Computed properties of VFeRhPt (Pmmm)

The starting structure is a calculated one from the Alexandria database (agm005179327).

VASP relaxed the cell in PBEsol, with PBE PAW potentials (V_sv, Fe, Rh_pv, Pt), a 500 eV cutoff, Gaussian smearing of 0.1 eV. A copy was also relaxed with the machine-learned potential MACE-MPA-0.

Computing times, on virtual CPUs of a shared Intel Xeon server
Method | k-points | One run
PBEsol (VASP) | 10×10×9 | not given
OFR2 (VASP) | 10×10×9 | not given
LAK (VASP) | 10×10×9 | not given
MACE-MPA-0 | n/a | under 1 s on 1 CPU
PBEsol+DMFT (w2dynamics) | 14×14×14 | 18 min on 8 CPUs
One run is the wall time to compute the 4-atom cell from scratch, at fixed geometry with those k-points, plus any analysis of its bands, orbitals and charges, which differs between methods. DMFT's k-points and times are for primitive cells, which can have fewer atoms, and one run covers its bands and all the iterations of its loop.

Bulk VFeRhPt was computed with parallel spins. At its relaxed geometry under PBEsol, the lower of two antiparallel starts ends about 40 meV per magnetic atom higher, and no other order was tried.

The crystal is orthorhombic (Pmmm). Its primitive cell in extended XYZ format, in Å:
4
Lattice="3.6861 0 0 0 3.7406 0 0 0 3.8086" pbc="T T T"
V 0 0 0
Fe 0 1.87 1.904
Rh 1.843 1.87 0
Pt 1.843 0 1.904

At 0 K, MACE-MPA-0 finds no imaginary vibration in a supercell of 32 atoms.

Property | Method and value
Formation energy (eV/atom) | MACE-MPA-0 gives −0.395
Volume per atom (Å³) | MACE-MPA-0 gives 13.65
Bulk modulus (GPa) | MACE-MPA-0 gives 225

Dynamical mean-field theory (PBEsol+DMFT in w2dynamics; U = 6.6 eV and J = 0.82 eV on Fe d; U = 4.5 eV and J = 0.67 eV on Rh d; U = 4.9 eV and J = 0.64 eV on V d) describes the paramagnet at 600 K. Such results depend on U and J. The paramagnet is a metal whose quasiparticles are damped, so its mass enhancement is rough. It has a mass enhancement of 2.2 and unscreened d moments of up to 1.3 μB.